Relaxed structures: Co4Al13

In Co4Al13, one Al atom in 78 (site 8 of 15) was replaced by Si, Ga or Hg. All runs used one cell of 102 atoms, in which the atoms and the lattice relaxed.

Ga substituting for Al (site 8 of 15) in Co4Al13 (Pnnm), 1 in 78, relaxed in r2SCAN+rVV10:
102
Lattice="8.1071 0 0 0 12.2676 0.0009 0 0.001 14.311" pbc="T T T"
Co 0 3.668 0.07
Al 0 6.077 0.136
Co 4.054 3.295 0.223
Co 4.054 11.205 0.216
Al 2.345 5.007 0.667
Al 5.762 5.007 0.667
Al 2.266 9.559 0.706
Al 5.841 9.559 0.706
Al 4.054 7.352 1.178
Co 1.799 7.284 1.316
Co 6.308 7.284 1.316
Al 1.775 12.066 1.348
Al 6.332 12.066 1.348
Al 1.796 2.519 1.401
Al 6.311 2.519 1.401
Al 4.054 1.136 1.758
Al 0 10.016 2.193
Al 0 4.504 2.252
Al 4.054 3.891 2.507
Al 4.054 10.636 2.453
Al 0 7.268 2.95
Al 2.257 8.652 3.305
Al 5.85 8.652 3.305
Co 2.253 1.149 3.388
Co 5.854 1.149 3.388
Al 2.278 5.932 3.359
Al 5.829 5.932 3.359
Al 0 1.222 3.539
Al 1.792 3.426 4.004
Al 6.315 3.426 4.004
Al 1.707 11.141 4.036
Al 6.4 11.141 4.036
Co 0 5.07 4.491
Co 0 9.428 4.482
Co 4.054 9.802 4.637
Al 4.054 12.206 4.565
Co 4.054 4.85 4.732
Al 4.054 2.402 4.824
Al 4.054 7.365 5.006
Al 0 7.239 5.585
Al 1.884 0.975 5.818
Al 6.223 0.975 5.818
Al 0 3.069 5.93
Al 2.023 9.203 5.931
Al 6.084 9.203 5.931
Al 1.884 5.162 6.042
Al 6.223 5.162 6.042
Al 0 11.165 6.267
Al 4.054 11.035 6.858
Al 4.054 3.731 7.035
Co 4.054 1.283 7.128
Co 4.054 8.599 7.227
Al 4.054 6.195 7.3
Co 0 1.065 7.366
Co 0 8.976 7.378
Al 1.709 7.261 7.819
Al 6.398 7.261 7.819
Al 1.789 2.709 7.858
Al 6.318 2.709 7.858
Al 0 4.922 8.327
Al 2.281 0.203 8.501
Al 5.826 0.203 8.501
Co 2.253 4.985 8.474
Co 5.854 4.985 8.474
Al 2.255 9.749 8.559
Al 5.852 9.749 8.559
Al 0 11.139 8.893
Al 4.054 2.247 9.353
Al 4.054 7.773 9.413
Al 0 1.617 9.61
Al 0 8.371 9.661
Al 4.054 4.999 10.105
Al 1.794 3.614 10.458
Al 6.313 3.614 10.458
Al 1.778 6.339 10.515
Al 6.329 6.339 10.515
Co 1.801 11.129 10.536
Co 6.306 11.129 10.536
Al 4.054 11.038 10.692
Al 2.342 1.128 11.197
Al 5.766 1.128 11.197
Al 2.254 8.848 11.166
Al 5.853 8.848 11.166
Co 4.054 2.84 11.639
Co 4.054 7.202 11.648
Al 0 0.044 11.726
Co 0 2.464 11.79
Co 0 7.399 11.89
Ga 0 9.861 11.979
Al 0 4.899 12.159
Al 4.054 5.029 12.741
Al 2.178 11.299 12.977
Al 5.929 11.299 12.977
Al 2.031 3.07 13.085
Al 6.076 3.07 13.085
Al 4.054 9.205 13.083
Al 2.177 7.099 13.2
Al 5.93 7.099 13.2
Al 4.054 1.109 13.433
Al 0 1.233 14.008
Al 0 8.546 14.174
Co 0 10.993 14.287

Ga substituting for Al (site 8 of 15) in Co4Al13 (Pnnm), 1 in 78, relaxed in HISS:
102
Lattice="8.0794 0 0 0 12.2301 0.0001 0 0.0001 14.203" pbc="T T T"
Co 0 3.659 0.078
Co 4.04 3.303 0.225
Al 0 6.06 0.17
Co 4.04 11.143 0.216
Al 2.333 4.993 0.642
Al 5.747 4.993 0.642
Al 2.247 9.519 0.698
Al 5.832 9.519 0.698
Co 1.822 7.253 1.296
Al 4.04 7.284 1.257
Co 6.258 7.253 1.296
Al 1.782 12.034 1.322
Al 6.297 12.034 1.322
Al 1.804 2.502 1.386
Al 6.275 2.502 1.386
Al 4.04 1.14 1.811
Al 0 10.052 2.191
Al 0 4.433 2.251
Al 4.04 10.547 2.418
Al 4.04 3.947 2.472
Al 0 7.252 2.86
Al 2.255 5.919 3.349
Al 5.825 5.919 3.349
Al 2.235 8.617 3.284
Al 5.844 8.617 3.284
Co 2.217 1.137 3.373
Co 5.863 1.137 3.373
Al 0 1.175 3.419
Al 1.797 3.406 3.976
Al 6.282 3.406 3.976
Al 1.705 11.109 4.025
Al 6.375 11.109 4.025
Co 0 9.418 4.444
Co 0 5.028 4.453
Al 4.04 12.168 4.494
Co 4.04 9.775 4.593
Co 4.04 4.824 4.68
Al 4.04 2.391 4.785
Al 4.04 7.348 4.988
Al 0 7.227 5.499
Al 1.872 0.973 5.771
Al 6.208 0.973 5.771
Al 0 3.059 5.884
Al 2.019 9.175 5.886
Al 6.06 9.175 5.886
Al 1.872 5.143 5.999
Al 6.208 5.143 5.999
Al 0 11.12 6.262
Al 4.04 10.995 6.785
Al 4.04 3.723 6.983
Co 4.04 1.289 7.091
Co 4.04 8.57 7.181
Co 0 1.087 7.312
Al 4.04 6.176 7.281
Co 0 8.928 7.327
Al 1.707 7.236 7.739
Al 6.373 7.236 7.739
Al 1.795 2.71 7.794
Al 6.284 2.71 7.794
Al 2.259 0.196 8.422
Al 5.82 0.196 8.422
Al 0 4.948 8.357
Co 2.217 4.978 8.399
Co 5.862 4.978 8.399
Al 2.234 9.727 8.49
Al 5.846 9.727 8.49
Al 0 11.1 8.891
Al 4.04 2.173 9.298
Al 4.04 7.804 9.357
Al 0 1.675 9.518
Al 0 8.277 9.573
Al 4.04 4.976 9.962
Al 1.804 3.61 10.382
Al 6.276 3.61 10.382
Al 1.787 6.313 10.451
Al 6.292 6.313 10.451
Al 4.04 11.048 10.529
Co 1.822 11.102 10.468
Co 6.257 11.102 10.468
Al 2.331 1.122 11.132
Al 5.748 1.122 11.132
Al 2.235 8.829 11.084
Al 5.844 8.829 11.084
Co 4.04 2.811 11.548
Al 0 0.049 11.594
Co 4.04 7.205 11.557
Co 0 2.455 11.691
Co 0 7.379 11.785
Ga 0 9.84 11.884
Al 0 4.879 12.087
Al 4.04 5.002 12.603
Al 2.174 11.262 12.877
Al 5.906 11.262 12.877
Al 2.02 3.06 12.986
Al 6.059 3.06 12.986
Al 4.04 9.178 12.981
Al 2.176 7.078 13.103
Al 5.903 7.078 13.103
Al 4.04 1.116 13.375
Al 0 1.234 13.88
Al 0 8.515 14.068
Co 0 10.948 14.197

Ga substituting for Al (site 8 of 15) in Co4Al13 (Pnnm), 1 in 78, relaxed in HSE06:
102
Lattice="8.1225 0 0 0 12.289 0.0005 0 0.0006 14.2725" pbc="T T T"
Co 0 3.675 0.076
Co 4.061 3.315 0.229
Al 0 6.084 0.17
Co 4.061 11.2 0.219
Al 2.348 5.018 0.645
Al 5.774 5.018 0.645
Al 2.258 9.565 0.701
Al 5.864 9.565 0.701
Co 1.827 7.288 1.301
Al 4.061 7.325 1.255
Co 6.295 7.288 1.301
Al 1.79 12.093 1.332
Al 6.332 12.093 1.332
Al 1.813 2.513 1.393
Al 6.31 2.513 1.393
Al 4.061 1.143 1.811
Al 0 10.106 2.205
Al 0 4.448 2.261
Al 4.061 10.59 2.431
Al 4.061 3.968 2.484
Al 0 7.285 2.882
Al 2.248 8.658 3.3
Al 5.874 8.658 3.3
Co 2.233 1.143 3.39
Co 5.89 1.143 3.39
Al 0 1.186 3.445
Al 2.269 5.949 3.362
Al 5.854 5.949 3.362
Al 1.806 3.422 3.996
Al 6.316 3.422 3.996
Al 1.712 11.163 4.047
Al 6.411 11.163 4.047
Co 0 5.055 4.473
Co 0 9.46 4.464
Al 4.061 12.224 4.516
Co 4.061 9.821 4.617
Co 4.061 4.849 4.705
Al 4.061 2.402 4.808
Al 4.061 7.38 5.007
Al 0 7.259 5.532
Al 1.881 0.975 5.801
Al 6.242 0.975 5.801
Al 0 3.074 5.913
Al 2.028 9.219 5.915
Al 6.094 9.219 5.915
Al 1.88 5.171 6.027
Al 6.242 5.171 6.027
Al 0 11.177 6.288
Al 4.061 11.052 6.824
Al 4.061 3.742 7.018
Co 4.061 1.295 7.123
Co 4.061 8.613 7.215
Al 4.061 6.209 7.315
Co 0 1.09 7.35
Co 0 8.976 7.366
Al 1.805 2.724 7.832
Al 6.318 2.724 7.832
Al 1.713 7.271 7.776
Al 6.409 7.271 7.776
Al 0 4.967 8.389
Co 2.233 5.003 8.439
Co 5.889 5.003 8.439
Al 2.273 0.197 8.466
Al 5.849 0.197 8.466
Al 2.246 9.775 8.532
Al 5.876 9.775 8.532
Al 0 11.155 8.928
Al 4.061 2.18 9.344
Al 4.061 7.847 9.402
Al 0 1.689 9.565
Al 0 8.313 9.619
Al 4.061 5.001 10.019
Al 1.812 3.629 10.433
Al 6.31 3.629 10.433
Al 1.795 6.343 10.5
Al 6.327 6.343 10.5
Co 1.829 11.157 10.519
Co 6.293 11.157 10.519
Al 4.061 11.099 10.586
Al 2.25 8.873 11.137
Al 5.873 8.873 11.137
Al 2.346 1.128 11.187
Al 5.777 1.128 11.187
Co 4.061 2.83 11.602
Co 4.061 7.238 11.612
Al 0 0.052 11.652
Co 0 2.468 11.75
Co 0 7.413 11.845
Ga 0 9.884 11.947
Al 0 4.905 12.14
Al 4.061 5.03 12.67
Al 2.188 11.321 12.941
Al 5.935 11.321 12.941
Al 2.033 3.075 13.05
Al 6.09 3.075 13.05
Al 4.061 9.223 13.046
Al 2.188 7.111 13.166
Al 5.935 7.111 13.166
Al 4.061 1.119 13.434
Al 0 1.236 13.954
Al 0 8.553 14.145
Co 0 11.002 14.267

Hg substituting for Al (site 8 of 15) in Co4Al13 (Pnnm), 1 in 78, relaxed in r2SCAN:
102
Lattice="8.1375 0 0 0 12.3189 0.0044 0 0.0051 14.3395" pbc="T T T"
Co 0 3.661 0.078
Al 0 6.087 0.073
Co 0 11.081 0.083
Co 4.069 3.307 0.236
Co 4.069 11.25 0.222
Al 2.355 5.028 0.666
Al 5.783 5.028 0.666
Al 2.265 9.61 0.726
Al 5.873 9.61 0.726
Al 4.069 7.393 1.162
Co 1.81 7.308 1.318
Co 6.328 7.308 1.318
Al 1.804 2.539 1.412
Al 6.333 2.539 1.412
Al 1.791 12.125 1.376
Al 6.346 12.125 1.376
Al 4.069 1.156 1.78
Al 0 4.56 2.241
Al 0 10.111 2.244
Al 4.069 3.933 2.511
Al 4.069 10.673 2.465
Al 0 7.319 2.946
Al 2.265 8.693 3.316
Al 5.872 8.693 3.316
Co 2.254 1.162 3.403
Co 5.884 1.162 3.403
Al 2.284 5.967 3.369
Al 5.854 5.967 3.369
Al 0 1.21 3.556
Al 1.795 3.45 4.004
Al 6.342 3.45 4.004
Al 1.733 11.188 4.069
Al 6.404 11.188 4.069
Co 0 5.095 4.497
Co 0 9.478 4.508
Al 4.069 12.273 4.572
Co 4.069 4.881 4.741
Co 4.069 9.852 4.652
Al 4.069 2.424 4.824
Al 4.069 7.409 5.009
Al 0 7.274 5.595
Al 1.894 0.992 5.828
Al 6.243 0.992 5.828
Al 0 3.092 5.937
Al 2.03 9.242 5.95
Al 6.107 9.242 5.95
Al 1.89 5.182 6.051
Al 6.247 5.182 6.051
Al 0 11.214 6.293
Al 4.069 11.078 6.861
Al 4.069 3.746 7.047
Co 4.069 1.292 7.135
Co 4.069 8.633 7.238
Al 4.069 6.216 7.29
Co 0 1.087 7.363
Co 0 9.007 7.413
Al 1.725 7.292 7.83
Al 6.413 7.292 7.83
Al 1.793 2.728 7.871
Al 6.345 2.728 7.871
Al 0 4.968 8.347
Al 2.288 0.211 8.492
Al 5.849 0.211 8.492
Co 2.262 5.009 8.487
Co 5.875 5.009 8.487
Al 2.264 9.791 8.575
Al 5.874 9.791 8.575
Al 0 11.173 8.92
Al 4.069 2.252 9.366
Al 4.069 7.771 9.412
Al 0 1.592 9.622
Al 0 8.32 9.702
Al 4.069 5.008 10.124
Al 1.811 3.611 10.464
Al 6.327 3.611 10.464
Al 1.799 6.358 10.544
Al 6.338 6.358 10.544
Co 1.85 11.24 10.509
Co 6.287 11.24 10.509
Al 4.069 11.142 10.732
Al 2.35 1.145 11.226
Al 5.787 1.145 11.226
Al 2.327 8.915 11.154
Al 5.81 8.915 11.154
Al 0 0.047 11.734
Co 4.069 2.853 11.66
Co 4.069 7.244 11.671
Co 0 2.471 11.8
Co 0 7.216 11.952
Hg 0 9.833 12.012
Al 0 4.854 12.175
Al 4.069 5.05 12.772
Al 2.191 11.368 13.013
Al 5.947 11.368 13.013
Al 2.041 3.081 13.116
Al 6.096 3.081 13.116
Al 4.069 9.254 13.125
Al 2.188 7.133 13.222
Al 5.95 7.133 13.222
Al 4.069 1.126 13.474
Al 0 1.238 14.034
Al 0 8.565 14.295

Hg substituting for Al (site 8 of 15) in Co4Al13 (Pnnm), 1 in 78, relaxed in PBEsol:
102
Lattice="8.1484 0 0 0 12.3246 0.0028 0 0.0033 14.3248" pbc="T T T"
Co 0 3.657 0.077
Al 0 6.085 0.093
Co 0 11.081 0.079
Co 4.074 3.31 0.24
Co 4.074 11.245 0.223
Al 2.364 5.033 0.656
Al 5.785 5.033 0.656
Al 2.262 9.607 0.717
Al 5.886 9.607 0.717
Al 4.074 7.372 1.23
Co 1.811 7.309 1.312
Co 6.338 7.309 1.312
Al 1.81 2.535 1.407
Al 6.338 2.535 1.407
Al 1.798 12.133 1.364
Al 6.351 12.133 1.364
Al 4.074 1.156 1.792
Al 0 4.515 2.247
Al 0 10.144 2.245
Al 4.074 3.969 2.503
Al 4.074 10.635 2.453
Al 0 7.316 2.927
Al 2.264 8.691 3.315
Al 5.885 8.691 3.315
Co 2.259 1.157 3.403
Co 5.89 1.157 3.403
Al 2.284 5.972 3.372
Al 5.864 5.972 3.372
Al 0 1.19 3.478
Al 1.803 3.444 4.006
Al 6.345 3.444 4.006
Al 1.729 11.195 4.071
Al 6.419 11.195 4.071
Co 0 5.088 4.488
Co 0 9.483 4.498
Al 4.074 12.271 4.547
Co 4.074 9.852 4.647
Co 4.074 4.88 4.736
Al 4.074 2.421 4.821
Al 4.074 7.407 5.009
Al 0 7.277 5.579
Al 1.89 0.987 5.819
Al 6.258 0.987 5.819
Al 0 3.092 5.93
Al 2.031 9.244 5.944
Al 6.117 9.244 5.944
Al 1.887 5.19 6.046
Al 6.262 5.19 6.046
Al 0 11.219 6.296
Al 4.074 11.089 6.848
Al 4.074 3.752 7.042
Co 4.074 1.296 7.128
Co 4.074 8.642 7.228
Al 4.074 6.226 7.304
Co 0 1.097 7.358
Co 0 9.009 7.413
Al 1.718 7.292 7.817
Al 6.431 7.292 7.817
Al 1.801 2.736 7.855
Al 6.347 2.736 7.855
Al 0 4.985 8.416
Al 2.286 0.207 8.475
Al 5.862 0.207 8.475
Co 2.265 5.016 8.473
Co 5.884 5.016 8.473
Al 2.265 9.8 8.562
Al 5.884 9.8 8.562
Al 0 11.18 8.928
Al 4.074 2.212 9.362
Al 4.074 7.819 9.409
Al 0 1.644 9.602
Al 0 8.303 9.695
Al 4.074 5.011 10.093
Al 1.818 3.618 10.456
Al 6.33 3.618 10.456
Al 1.806 6.359 10.541
Al 6.343 6.359 10.541
Co 1.85 11.244 10.502
Co 6.298 11.244 10.502
Al 4.074 11.166 10.642
Al 2.358 1.142 11.223
Al 5.791 1.142 11.223
Al 2.326 8.928 11.151
Al 5.822 8.928 11.151
Co 4.074 2.849 11.643
Al 0 0.051 11.695
Co 4.074 7.256 11.655
Co 0 2.474 11.789
Co 0 7.225 11.944
Hg 0 9.843 11.997
Al 0 4.86 12.168
Al 4.074 5.051 12.745
Al 2.198 11.373 12.993
Al 5.95 11.373 12.993
Al 2.045 3.083 13.102
Al 6.103 3.083 13.102
Al 4.074 9.253 13.114
Al 2.195 7.128 13.208
Al 5.953 7.128 13.208
Al 4.074 1.124 13.469
Al 0 1.23 14.012
Al 0 8.565 14.273

Hg substituting for Al (site 8 of 15) in Co4Al13 (Pnnm), 1 in 78, relaxed in r2SCAN+rVV10:
102
Lattice="8.1231 0 0 0 12.2999 0.0043 0 0.005 14.3208" pbc="T T T"
Co 0 3.656 0.077
Al 0 6.078 0.073
Co 0 11.063 0.079
Co 4.062 3.3 0.234
Co 4.062 11.233 0.222
Al 2.351 5.02 0.666
Al 5.772 5.02 0.666
Al 2.261 9.595 0.724
Al 5.862 9.595 0.724
Al 4.062 7.38 1.166
Co 1.804 7.298 1.317
Co 6.319 7.298 1.317
Al 1.8 2.535 1.41
Al 6.323 2.535 1.41
Al 1.787 12.106 1.373
Al 6.336 12.106 1.373
Al 4.062 1.154 1.774
Al 0 4.556 2.238
Al 0 10.089 2.238
Al 4.062 3.922 2.509
Al 4.062 10.659 2.462
Al 0 7.307 2.946
Al 2.262 8.679 3.312
Al 5.861 8.679 3.312
Co 2.252 1.16 3.398
Co 5.871 1.16 3.398
Al 2.281 5.958 3.365
Al 5.842 5.958 3.365
Al 0 1.208 3.549
Al 1.792 3.445 3.999
Al 6.331 3.445 3.999
Al 1.729 11.171 4.062
Al 6.394 11.171 4.062
Co 0 5.088 4.491
Co 0 9.462 4.502
Co 4.062 9.837 4.647
Al 4.062 12.253 4.568
Co 4.062 4.873 4.736
Al 4.062 2.42 4.818
Al 4.062 7.397 5.002
Al 0 7.262 5.589
Al 1.891 0.99 5.82
Al 6.232 0.99 5.82
Al 0 3.087 5.93
Al 2.026 9.228 5.943
Al 6.097 9.228 5.943
Al 1.886 5.174 6.043
Al 6.237 5.174 6.043
Al 0 11.198 6.283
Al 4.062 11.062 6.853
Al 4.062 3.74 7.037
Co 4.062 1.291 7.125
Co 4.062 8.62 7.227
Al 4.062 6.206 7.279
Co 0 1.084 7.354
Co 0 8.994 7.403
Al 1.721 7.28 7.821
Al 6.402 7.28 7.821
Al 1.789 2.724 7.86
Al 6.334 2.724 7.86
Al 0 4.961 8.34
Al 2.285 0.211 8.481
Al 5.838 0.211 8.481
Co 2.261 5.001 8.477
Co 5.862 5.001 8.477
Al 2.261 9.775 8.564
Al 5.862 9.775 8.564
Al 0 11.156 8.906
Al 4.062 2.253 9.353
Al 4.062 7.757 9.399
Al 0 1.587 9.611
Al 0 8.312 9.69
Al 4.062 5 10.115
Al 1.806 3.606 10.451
Al 6.318 3.606 10.451
Al 1.795 6.349 10.531
Al 6.328 6.349 10.531
Co 1.844 11.222 10.495
Co 6.279 11.222 10.495
Al 4.062 11.125 10.715
Al 2.322 8.9 11.141
Al 5.801 8.9 11.141
Al 2.347 1.143 11.211
Al 5.776 1.143 11.211
Co 4.062 2.85 11.646
Al 0 0.048 11.72
Co 4.062 7.231 11.656
Co 0 2.468 11.786
Co 0 7.208 11.937
Hg 0 9.82 11.994
Al 0 4.848 12.159
Al 4.062 5.043 12.757
Al 2.186 11.35 12.995
Al 5.937 11.35 12.995
Al 2.038 3.076 13.099
Al 6.085 3.076 13.099
Al 4.062 9.24 13.107
Al 2.185 7.122 13.205
Al 5.938 7.122 13.205
Al 4.062 1.124 13.454
Al 0 1.236 14.016
Al 0 8.552 14.271

Hg substituting for Al (site 8 of 15) in Co4Al13 (Pnnm), 1 in 78, relaxed in HISS:
102
Lattice="8.0972 0 0 0 12.2579 0.0025 0 0.0029 14.2149" pbc="T T T"
Co 0 3.64 0.085
Al 0 6.057 0.103
Co 0 11.018 0.104
Co 4.049 3.305 0.239
Co 4.049 11.166 0.219
Al 2.342 5.006 0.641
Al 5.755 5.006 0.641
Al 2.241 9.554 0.717
Al 5.856 9.554 0.717
Al 4.049 7.31 1.242
Co 1.826 7.268 1.297
Co 6.271 7.268 1.297
Al 1.794 12.069 1.346
Al 6.303 12.069 1.346
Al 1.808 2.519 1.395
Al 6.289 2.519 1.395
Al 4.049 1.159 1.824
Al 0 4.476 2.237
Al 0 10.117 2.24
Al 4.049 10.567 2.427
Al 4.049 3.971 2.475
Al 0 7.281 2.853
Al 2.24 8.64 3.292
Al 5.857 8.64 3.292
Co 2.219 1.148 3.382
Co 5.878 1.148 3.382
Al 0 1.162 3.42
Al 2.261 5.942 3.354
Al 5.836 5.942 3.354
Al 1.8 3.424 3.972
Al 6.298 3.424 3.972
Al 1.729 11.133 4.05
Al 6.368 11.133 4.05
Co 0 5.044 4.455
Co 0 9.45 4.468
Al 4.049 12.213 4.495
Co 4.049 9.806 4.602
Co 4.049 4.844 4.685
Al 4.049 2.409 4.784
Al 4.049 7.376 4.988
Al 0 7.248 5.504
Al 1.879 0.988 5.772
Al 6.219 0.988 5.772
Al 0 3.075 5.883
Al 2.024 9.194 5.899
Al 6.073 9.194 5.899
Al 1.876 5.156 6.001
Al 6.221 5.156 6.001
Al 0 11.148 6.275
Al 4.049 11.019 6.776
Al 4.049 3.733 6.989
Co 4.049 1.296 7.088
Co 4.049 8.589 7.181
Co 0 1.109 7.297
Al 4.049 6.187 7.267
Co 0 8.943 7.353
Al 1.713 7.253 7.75
Al 6.384 7.253 7.75
Al 1.799 2.72 7.797
Al 6.298 2.72 7.797
Al 2.262 0.202 8.403
Al 5.835 0.202 8.403
Al 0 4.977 8.38
Co 2.222 4.991 8.401
Co 5.875 4.991 8.401
Al 2.244 9.75 8.495
Al 5.854 9.75 8.495
Al 0 11.112 8.898
Al 4.049 2.172 9.3
Al 4.049 7.793 9.346
Al 0 1.649 9.516
Al 0 8.244 9.618
Al 4.049 4.977 9.964
Al 1.819 3.598 10.375
Al 6.278 3.598 10.375
Co 1.86 11.187 10.423
Co 6.237 11.187 10.423
Al 1.804 6.322 10.465
Al 6.293 6.322 10.465
Al 4.049 11.117 10.543
Al 2.336 1.134 11.146
Al 5.761 1.134 11.146
Al 2.308 8.882 11.065
Al 5.789 8.882 11.065
Al 0 0.052 11.583
Co 4.049 2.815 11.555
Co 4.049 7.237 11.567
Co 0 2.463 11.686
Co 0 7.173 11.837
Hg 0 9.795 11.911
Al 0 4.828 12.088
Al 4.049 5.012 12.618
Al 2.187 11.305 12.891
Al 5.91 11.305 12.891
Al 2.029 3.067 13.001
Al 6.068 3.067 13.001
Al 4.049 9.202 13.015
Al 2.18 7.091 13.108
Al 5.917 7.091 13.108
Al 4.049 1.129 13.395
Al 0 1.232 13.888
Al 0 8.516 14.175

Hg substituting for Al (site 8 of 15) in Co4Al13 (Pnnm), 1 in 78, relaxed in HSE06:
102
Lattice="8.1395 0 0 0 12.317 0.0025 0 0.0029 14.2835" pbc="T T T"
Co 0 3.656 0.084
Al 0 6.082 0.102
Co 0 11.072 0.102
Co 4.07 3.317 0.242
Co 4.07 11.223 0.222
Al 2.357 5.031 0.643
Al 5.783 5.031 0.643
Al 2.253 9.6 0.718
Al 5.886 9.6 0.718
Al 4.07 7.352 1.238
Co 1.831 7.302 1.303
Co 6.308 7.302 1.303
Al 1.816 2.53 1.402
Al 6.323 2.53 1.402
Al 1.802 12.128 1.356
Al 6.337 12.128 1.356
Al 4.07 1.163 1.824
Al 0 4.493 2.247
Al 0 10.17 2.252
Al 4.07 10.611 2.439
Al 4.07 3.994 2.486
Al 0 7.315 2.877
Al 2.253 8.681 3.308
Al 5.886 8.681 3.308
Al 0 1.173 3.445
Co 2.234 1.153 3.399
Co 5.905 1.153 3.399
Al 2.275 5.972 3.367
Al 5.864 5.972 3.367
Al 1.808 3.44 3.992
Al 6.331 3.44 3.992
Al 1.735 11.187 4.071
Al 6.404 11.187 4.071
Co 0 5.071 4.475
Co 0 9.491 4.487
Al 4.07 12.268 4.517
Co 4.07 9.852 4.626
Co 4.07 4.87 4.709
Al 4.07 2.42 4.806
Al 4.07 7.408 5.006
Al 0 7.28 5.537
Al 1.887 0.99 5.801
Al 6.252 0.99 5.801
Al 0 3.091 5.912
Al 2.033 9.238 5.927
Al 6.107 9.238 5.927
Al 1.885 5.183 6.029
Al 6.255 5.183 6.029
Al 0 11.205 6.3
Al 4.07 11.075 6.815
Al 4.07 3.752 7.023
Co 4.07 1.301 7.12
Co 4.07 8.632 7.214
Co 0 1.111 7.335
Al 4.07 6.22 7.3
Co 0 8.99 7.392
Al 1.808 2.735 7.834
Al 6.332 2.735 7.834
Al 1.719 7.287 7.786
Al 6.42 7.287 7.786
Al 2.276 0.203 8.445
Al 5.863 0.203 8.445
Al 0 4.995 8.413
Co 2.238 5.016 8.442
Co 5.901 5.016 8.442
Al 2.256 9.798 8.536
Al 5.884 9.798 8.536
Al 0 11.169 8.934
Al 4.07 2.18 9.345
Al 4.07 7.835 9.389
Al 0 1.663 9.563
Al 0 8.28 9.664
Al 4.07 5.003 10.022
Al 1.828 3.617 10.425
Al 6.312 3.617 10.425
Al 1.812 6.352 10.513
Al 6.328 6.352 10.513
Co 1.867 11.241 10.474
Co 6.273 11.241 10.474
Al 4.07 11.169 10.594
Al 2.322 8.927 11.118
Al 5.818 8.927 11.118
Al 2.35 1.139 11.201
Al 5.789 1.139 11.201
Al 0 0.052 11.641
Co 4.07 2.833 11.608
Co 4.07 7.268 11.621
Co 0 2.473 11.744
Co 0 7.207 11.897
Hg 0 9.839 11.97
Al 0 4.851 12.141
Al 4.07 5.04 12.684
Al 2.2 11.362 12.953
Al 5.94 11.362 12.953
Al 2.041 3.081 13.064
Al 6.099 3.081 13.064
Al 4.07 9.246 13.078
Al 2.192 7.124 13.169
Al 5.947 7.124 13.169
Al 4.07 1.13 13.454
Al 0 1.234 13.961
Al 0 8.555 14.245
